Relaxed structures: Sc3SbTe2

The Sb and Te atoms of Sc3SbTe2 were arranged in different patterns on the sites that they share. All patterns used one cell of 12 atoms with 6 of these sites, and the atoms and the lattice relaxed.

Sc3SbTe2 (C2/m), Immm order, relaxed in r2SCAN (VASP):
{"group": "C2/m", "cell": {"a": 7.204, "b": 12.543, "c": 4.172, "beta": 125.31}, "sites": [["Sb", "2d", 0, 0.5, 0.5], ["Sc", "2a", 0, 0, 0], ["Sc", "4g", 0, 0.3423, 0], ["Te", "4h", 0, 0.1692, 0.5]]}

Sc3SbTe2 (C2/m), Immm order, relaxed in PBEsol (VASP):
{"group": "C2/m", "cell": {"a": 7.105, "b": 12.347, "c": 4.111, "beta": 125.27}, "sites": [["Sb", "2d", 0, 0.5, 0.5], ["Sc", "2a", 0, 0, 0], ["Sc", "4g", 0, 0.34, 0], ["Te", "4h", 0, 0.1688, 0.5]]}

Sc3SbTe2 (C2/c), relaxed in PBEsol (VASP):
{"group": "C2/c", "cell": {"a": 7.114, "b": 12.325, "c": 7.126, "beta": 109.49}, "sites": [["Sb", "4e", 0, 0.4135, 0.25], ["Sc", "4d", 0.25, 0.25, 0.5], ["Sc", "8f", 0.2367, 0.4201, 0.9968], ["Te", "4e", 0, 0.0821, 0.25], ["Te", "4e", 0, 0.2461, 0.75]]}

Sc3SbTe2 (C2/m), C2/m order, relaxed in PBEsol (VASP):
{"group": "C2/m", "cell": {"a": 7.108, "b": 12.325, "c": 7.135, "beta": 109.41}, "sites": [["Sb", "4h", 0, 0.1677, 0.5], ["Sc", "4i", 0.2382, 0, 0.7396], ["Sc", "8j", 0.2483, 0.1697, 0.2574], ["Te", "2a", 0, 0, 0], ["Te", "2d", 0, 0.5, 0.5], ["Te", "4g", 0, 0.3361, 0]]}
